Relaxed structures: CsCuSe

Films of CsCuSe with (100) faces were cut to different thicknesses. Each has the bulk's composition, and bare surfaces. Indices refer to the conventional cell of the ordered crystal (Cmcm). The in-plane lattice was held at the bulk's, and all atoms relaxed.

CsCuSe (Cmcm), relaxed in HSE06:
{"group": "Cmcm", "cell": {"a": 5.521, "b": 15.607, "c": 5.268}, "sites": [["Cs", "4c", 0, 0.3543, 0.75], ["Cu", "4a", 0, 0, 0], ["Se", "4c", 0, 0.1193, 0.75]]}

The (100) surface of CsCuSe (Cmcm), 5.4 Å film, relaxed in HSE06:
12
Lattice="15.5877 0 0 0 5.2775 0 0 0 15.7208" pbc="T T F"
Cs 12.117 1.319 5.863
Cs 3.47 3.958 5.863
Cu 0 0 7.39
Se 1.859 1.319 7.358
Cu 0 2.639 7.39
Se 13.728 3.958 7.358
Cu 7.794 0 8.331
Cu 7.794 2.639 8.331
Se 9.653 1.319 8.363
Se 5.935 3.958 8.363
Cs 4.324 1.319 9.857
Cs 11.264 3.958 9.857

The (100) surface of CsCuSe (Cmcm), 5.4 Å film, relaxed in PBEsol:
12
Lattice="15.2634 0 0 0 5.0932 0 0 0 15.7208" pbc="T T F"
Cs 12.058 1.273 5.845
Cs 3.206 3.82 5.845
Cu 0 0 7.617
Se 1.86 1.273 7.602
Cu 0 2.547 7.617
Se 13.403 3.82 7.602
Cu 7.632 0 8.104
Se 9.492 1.273 8.119
Cu 7.632 2.547 8.104
Se 5.771 3.82 8.119
Cs 4.426 1.273 9.876
Cs 10.837 3.82 9.876

The (100) surface of CsCuSe (Cmcm), 5.4 Å film, relaxed in r2SCAN:
12
Lattice="15.4641 0 0 0 5.1525 0 0 0 15.7208" pbc="T T F"
Cs 12.179 1.288 5.812
Cs 3.285 3.864 5.812
Cu 0 0 7.591
Se 1.861 1.288 7.576
Cu 0 2.576 7.591
Se 13.603 3.864 7.576
Cu 7.732 0 8.13
Se 9.593 1.288 8.145
Cu 7.732 2.576 8.13
Se 5.871 3.864 8.145
Cs 4.447 1.288 9.909
Cs 11.017 3.864 9.909

The (100) surface of CsCuSe (Cmcm), 8.2 Å film, relaxed in HSE06:
18
Lattice="15.5877 0 0 0 5.2775 0 0 0 18.4417" pbc="T T F"
Cu 7.794 0 6.334
Cu 7.794 2.639 6.334
Se 9.639 1.319 6.552
Se 5.948 3.958 6.552
Cs 12.885 1.319 6.712
Cs 2.703 3.958 6.712
Cu 0 0 9.221
Se 1.862 1.319 9.221
Cs 5.997 1.319 9.221
Cu 0 2.639 9.221
Cs 9.59 3.958 9.221
Se 13.726 3.958 9.221
Cs 12.885 1.319 11.73
Cs 2.703 3.958 11.73
Se 9.639 1.319 11.89
Se 5.948 3.958 11.89
Cu 7.794 0 12.108
Cu 7.794 2.639 12.108

The (100) surface of CsCuSe (Cmcm), 8.2 Å film, relaxed in PBEsol:
18
Lattice="15.2634 0 0 0 5.0932 0 0 0 18.4417" pbc="T T F"
Cu 7.632 0 6.405
Cu 7.632 2.547 6.405
Se 9.487 1.273 6.567
Se 5.776 3.82 6.567
Cs 12.686 1.273 6.723
Cs 2.577 3.82 6.723
Cu 0 0 9.221
Se 1.869 1.273 9.221
Cs 5.864 1.273 9.221
Cu 0 2.547 9.221
Cs 9.4 3.82 9.221
Se 13.395 3.82 9.221
Cs 12.686 1.273 11.719
Cs 2.577 3.82 11.719
Se 9.487 1.273 11.875
Se 5.776 3.82 11.875
Cu 7.632 0 12.036
Cu 7.632 2.547 12.036

The (100) surface of CsCuSe (Cmcm), 8.2 Å film, relaxed in r2SCAN:
18
Lattice="15.4641 0 0 0 5.1525 0 0 0 18.4417" pbc="T T F"
Cu 7.732 0 6.353
Cu 7.732 2.576 6.353
Se 9.59 1.288 6.521
Se 5.874 3.864 6.521
Cs 12.846 1.288 6.666
Cs 2.618 3.864 6.666
Cu 0 0 9.221
Se 1.869 1.288 9.221
Cs 5.935 1.288 9.221
Cu 0 2.576 9.221
Cs 9.529 3.864 9.221
Se 13.595 3.864 9.221
Cs 12.846 1.288 11.776
Cs 2.618 3.864 11.776
Se 9.59 1.288 11.92
Se 5.874 3.864 11.92
Cu 7.732 0 12.088
Cu 7.732 2.576 12.088

The (100) surface of CsCuSe (Cmcm), 10.9 Å film, relaxed in HSE06:
24
Lattice="15.5877 0 0 0 5.2775 0 0 0 21.1625" pbc="T T F"
Cs 12.771 1.319 6.244
Cs 2.817 3.958 6.244
Cu 7.794 0 7.098
Cu 7.794 2.639 7.098
Se 9.635 1.319 7.292
Se 5.952 3.958 7.292
Cu 0 0 8.467
Se 1.861 1.319 8.473
Cu 0 2.639 8.467
Se 13.727 3.958 8.473
Cs 5.605 1.319 9.732
Cs 9.983 3.958 9.732
Cs 13.399 1.319 11.43
Cs 2.189 3.958 11.43
Cu 7.794 0 12.696
Se 9.655 1.319 12.689
Cu 7.794 2.639 12.696
Se 5.933 3.958 12.689
Se 1.841 1.319 13.871
Se 13.746 3.958 13.871
Cu 0 0 14.064
Cu 0 2.639 14.064
Cs 4.977 1.319 14.918
Cs 10.611 3.958 14.918

The (100) surface of CsCuSe (Cmcm), 10.9 Å film, relaxed in PBEsol:
24
Lattice="15.2634 0 0 0 5.0932 0 0 0 21.1625" pbc="T T F"
Cs 12.56 1.273 6.256
Cs 2.704 3.82 6.256
Cu 7.632 0 7.189
Cu 7.632 2.547 7.189
Se 9.484 1.273 7.332
Se 5.779 3.82 7.332
Cu 0 0 8.495
Se 1.868 1.273 8.515
Cu 0 2.547 8.495
Se 13.396 3.82 8.515
Cs 5.502 1.273 9.782
Cs 9.761 3.82 9.782
Cs 13.134 1.273 11.381
Cs 2.129 3.82 11.381
Se 9.499 1.273 12.647
Se 5.764 3.82 12.647
Cu 7.632 0 12.667
Cu 7.632 2.547 12.667
Se 1.852 1.273 13.831
Se 13.411 3.82 13.831
Cu 0 0 13.974
Cu 0 2.547 13.974
Cs 4.928 1.273 14.907
Cs 10.336 3.82 14.907

The (100) surface of CsCuSe (Cmcm), 10.9 Å film, relaxed in r2SCAN:
24
Lattice="15.4641 0 0 0 5.1525 0 0 0 21.1625" pbc="T T F"
Cs 12.708 1.288 6.179
Cs 2.756 3.864 6.179
Cu 7.732 0 7.144
Cu 7.732 2.576 7.144
Se 9.586 1.288 7.283
Se 5.878 3.864 7.283
Cu 0 0 8.466
Se 1.868 1.288 8.482
Cu 0 2.576 8.466
Se 13.596 3.864 8.482
Cs 5.555 1.288 9.778
Cs 9.909 3.864 9.778
Cs 13.287 1.288 11.384
Cs 2.177 3.864 11.384
Cu 7.732 0 12.696
Se 9.6 1.288 12.68
Cu 7.732 2.576 12.696
Se 5.864 3.864 12.68
Se 1.854 1.288 13.879
Se 13.61 3.864 13.879
Cu 0 0 14.019
Cu 0 2.576 14.019
Cs 4.976 1.288 14.983
Cs 10.488 3.864 14.983
